Tetragonal CoIrNi2Cu8 from first principles

This crystal was built from IrNiCu4 (P4/mmm) by replacing 50% of the Ir by Co in an ordered pattern.

Method
Structure relaxed by r2SCAN in our DFT code. Also run on that structure: PBEsol+SOC (VASP). Relaxed separately: PBEsol (our DFT code).

Computing times, on virtual CPUs of a shared AMD EPYC server
Method | k-points | One run
r2SCAN (our DFT code) | 9×9×9 | 3.9 min on 2 CPUs
PBEsol (our DFT code) | 9×9×9 | 84 s on 2 CPUs
PBEsol+SOC (VASP) | 9×9×9 | not given
r2SCAN+rVV10 (our DFT code) | 9×9×9 | 2.7 min on 2 CPUs
PBEsol+DMFT (w2dynamics) | 10×10×10 | not given
One run is the wall time to compute the 12-atom cell from scratch, at fixed geometry with those k-points, plus any analysis of its bands, orbitals and charges, which differs between methods. DMFT's k-points and times are for primitive cells, which can have fewer atoms, and one run covers its bands and all the iterations of its loop.

r2SCAN tends to overstate a metal's moments. The density of states is a broadened average over interpolated bands, and can be 20% or more from the value at the Fermi level itself. Bulk CoIrNi2Cu8 was computed with parallel spins. At its relaxed geometry under PBEsol, one antiparallel start ends within 15 meV per magnetic atom, so the true order is left open. That test may not hold for r2SCAN, which finds much larger moments.

Structure
The crystal is tetragonal (I4/mmm). Its primitive cell in extended XYZ format, in Å:
12
Lattice="-2.5217 2.5217 0 -2.5217 -2.5217 0 2.5217 0 10.8663" pbc="T T T"
Ni 0 0 0
Ni -2.522 0 0
Cu 0 0 3.521
Cu -2.522 0 3.521
Cu 0 0 7.346
Cu -2.522 0 7.346
Cu -1.261 -1.261 1.718
Cu -1.261 1.261 1.723
Cu -1.261 -1.261 9.148
Cu -1.261 1.261 9.143
Co -1.261 -1.261 5.433
Ir -1.261 1.261 5.433

Properties
Formation energy (eV/atom): r2SCAN gives 0.061, PBEsol gives 0.068
Spin moment per atom (μB): r2SCAN gives 0.24, PBEsol gives 0.19, PBEsol+SOC gives 0.19
Volume per atom (Å³): r2SCAN gives 11.52, PBEsol gives 11.33
Bulk modulus (GPa): PBEsol gives 197
Density of states within 0.4 eV of E_F (states/eV per atom): r2SCAN gives 0.66, PBEsol gives 0.82, PBEsol+SOC gives 0.83
Shear modulus (GPa): PBEsol gives 71

It has no band gap in r2SCAN. Dynamical mean-field theory (PBEsol+DMFT in w2dynamics; U = 7.3 eV and J = 0.88 eV on Co d; U = 8.5 eV and J = 0.93 eV on Ni d) describes the paramagnet at 600 K. Such results depend on U and J. The paramagnet is a metal whose quasiparticles are damped, so its mass enhancement is rough. It has a mass enhancement of 2.1 and unscreened d moments of up to 1.2 μB.

Stability
At 0 K, r2SCAN finds no imaginary vibration at the zone centre. In r2SCAN it is unstable against its elements.